Relaxed structures: HfTi2NbN4

In HfTi2NbN4, one Ti atom in 8 (site 1 of 2) was replaced by Cr, Fe or Sn. All runs used one cell of 32 atoms, in which the atoms and the lattice relaxed.

HfTi2NbN4 (P4mm), relaxed in PBEsol:
{"group": "P4mm", "cell": {"a": 3.075, "c": 8.644}, "sites": [["Hf", "1a", 0, 0, 0.4973], ["N", "1a", 0, 0, 0.2442], ["N", "1a", 0, 0, 0.7562], ["N", "1b", 0.5, 0.5, 0.0058], ["N", "1b", 0.5, 0.5, 0.494], ["Nb", "1b", 0.5, 0.5, 0.7616], ["Ti", "1a", 0, 0, 0.002], ["Ti", "1b", 0.5, 0.5, 0.2389]]}

Cr substituting for Ti (site 1 of 2) in HfTi2NbN4 (P4mm), 1 in 8, spin-polarized, relaxed in PBEsol:
{"group": "I4mm", "cell": {"a": 6.142, "c": 17.249}, "sites": [["Cr", "2a", 0, 0, 0.9955], ["Hf", "2a", 0, 0, 0.2518], ["Hf", "2a", 0, 0, 0.7506], ["Hf", "4b", 0, 0.5, 0.2517], ["N", "2a", 0, 0, 0.119], ["N", "2a", 0, 0, 0.3787], ["N", "2a", 0, 0, 0.6218], ["N", "2a", 0, 0, 0.8785], ["N", "4b", 0, 0.5, 0.1221], ["N", "4b", 0, 0.5, 0.3781], ["N", "8c", 0.2468, 0.2468, 0.9975], ["N", "8c", 0.2499, 0.2499, 0.2533], ["Nb", "8c", 0.2489, 0.2489, 0.6192], ["Ti", "2a", 0, 0, 0.4996], ["Ti", "4b", 0, 0.5, 0.499], ["Ti", "8c", 0.2489, 0.2489, 0.3807]]}

Fe substituting for Ti (site 1 of 2) in HfTi2NbN4 (P4mm), 1 in 8, spin-polarized, relaxed in PBEsol:
{"group": "I4mm", "cell": {"a": 6.148, "c": 17.293}, "sites": [["Fe", "2a", 0, 0, 0.9941], ["Hf", "2a", 0, 0, 0.2529], ["Hf", "2a", 0, 0, 0.7494], ["Hf", "4b", 0, 0.5, 0.2521], ["N", "2a", 0, 0, 0.1223], ["N", "2a", 0, 0, 0.379], ["N", "2a", 0, 0, 0.621], ["N", "2a", 0, 0, 0.8754], ["N", "4b", 0, 0.5, 0.1221], ["N", "4b", 0, 0.5, 0.3783], ["N", "8c", 0.2477, 0.2477, 0.4975], ["N", "8c", 0.2496, 0.2496, 0.2531], ["Nb", "8c", 0.2493, 0.2493, 0.6184], ["Ti", "2a", 0, 0, 0.5003], ["Ti", "4b", 0, 0.5, 0.4988], ["Ti", "8c", 0.2496, 0.2496, 0.8819]]}

Sn substituting for Ti (site 1 of 2) in HfTi2NbN4 (P4mm), 1 in 8, relaxed in PBEsol:
{"group": "I4mm", "cell": {"a": 6.2, "c": 17.361}, "sites": [["Hf", "2a", 0, 0, 0.2517], ["Hf", "2a", 0, 0, 0.7489], ["Hf", "4b", 0, 0.5, 0.2518], ["N", "2a", 0, 0, 0.1188], ["N", "2a", 0, 0, 0.3782], ["N", "2a", 0, 0, 0.6206], ["N", "2a", 0, 0, 0.8737], ["N", "4b", 0, 0.5, 0.1229], ["N", "4b", 0, 0.5, 0.378], ["N", "8c", 0.2486, 0.2486, 0.4981], ["N", "8c", 0.2497, 0.2497, 0.7538], ["Nb", "8c", 0.2435, 0.2435, 0.623], ["Sn", "2a", 0, 0, 0.9932], ["Ti", "2a", 0, 0, 0.4991], ["Ti", "4b", 0, 0.5, 0.4999], ["Ti", "8c", 0.2359, 0.2359, 0.3778]]}
